Relaxed structures: CaHfCu4Al2

One point defect at a time was put into CaHfCu4Al2: Hf vacancy; Ca-on-Hf antisite. The perfect cell has 32 atoms. Its lattice was held, and the atoms relaxed.

A neutral Hf vacancy in CaHfCu4Al2 (P-6m2), 32-atom cell, relaxed in r2SCAN:
{"group": "P-6m2", "cell": {"a": 8.467, "c": 8.49}, "sites": [["Al", "2g", 0, 0, 0.284], ["Al", "6n", 0.501, 0.002, 0.298], ["Ca", "1e", "2/3", "1/3", 0], ["Ca", "3j", 0.1758, 0.3515, 0], ["Cu", "2h", "1/3", "2/3", 0.2745], ["Cu", "2i", "2/3", "1/3", 0.3478], ["Cu", "6n", 0.1646, 0.3292, 0.3447], ["Cu", "6n", 0.3336, 0.1668, 0.19], ["Hf", "3k", 0.3288, 0.1644, 0.5]]}

A neutral Hf vacancy in CaHfCu4Al2 (P-6m2), 32-atom cell, relaxed in PBEsol:
{"group": "P-6m2", "cell": {"a": 8.438, "c": 8.379}, "sites": [["Al", "2i", "2/3", "1/3", 0.2759], ["Al", "6n", 0.168, 0.336, 0.2963], ["Ca", "1c", "1/3", "2/3", 0], ["Ca", "3j", 0.3098, 0.1549, 0], ["Cu", "2g", 0, 0, 0.2778], ["Cu", "2h", "1/3", "2/3", 0.3485], ["Cu", "6n", 0.3382, 0.1691, 0.3454], ["Cu", "6n", 0.5, 0.0001, 0.1859], ["Hf", "3k", 0.5029, 0.0058, 0.5]]}

A neutral Ca-on-Hf antisite in CaHfCu4Al2 (P-6m2), 32-atom cell, relaxed in r2SCAN:
{"group": "P-6m2", "cell": {"a": 8.467, "c": 8.49}, "sites": [["Al", "2g", 0, 0, 0.2903], ["Al", "6n", 0.5012, 0.0023, 0.2763], ["Ca", "1d", "1/3", "2/3", 0.5], ["Ca", "1e", "2/3", "1/3", 0], ["Ca", "3j", 0.1656, 0.3313, 0], ["Cu", "2h", "1/3", "2/3", 0.1913], ["Cu", "2i", "2/3", "1/3", 0.3453], ["Cu", "6n", 0.1636, 0.3273, 0.3395], ["Cu", "6n", 0.3329, 0.1664, 0.192], ["Hf", "3k", 0.336, 0.168, 0.5]]}

A neutral Ca-on-Hf antisite in CaHfCu4Al2 (P-6m2), 32-atom cell, relaxed in PBEsol:
{"group": "P-6m2", "cell": {"a": 8.438, "c": 8.379}, "sites": [["Al", "2i", "2/3", "1/3", 0.2857], ["Al", "6n", 0.1676, 0.3352, 0.2749], ["Ca", "1b", 0, 0, 0.5], ["Ca", "1c", "1/3", "2/3", 0], ["Ca", "3j", 0.3353, 0.1677, 0], ["Cu", "2g", 0, 0, 0.1871], ["Cu", "2h", "1/3", "2/3", 0.3455], ["Cu", "6n", 0.3399, 0.1699, 0.341], ["Cu", "6n", 0.5002, 0.0004, 0.1887], ["Hf", "3k", 0.0025, 0.5013, 0.5]]}
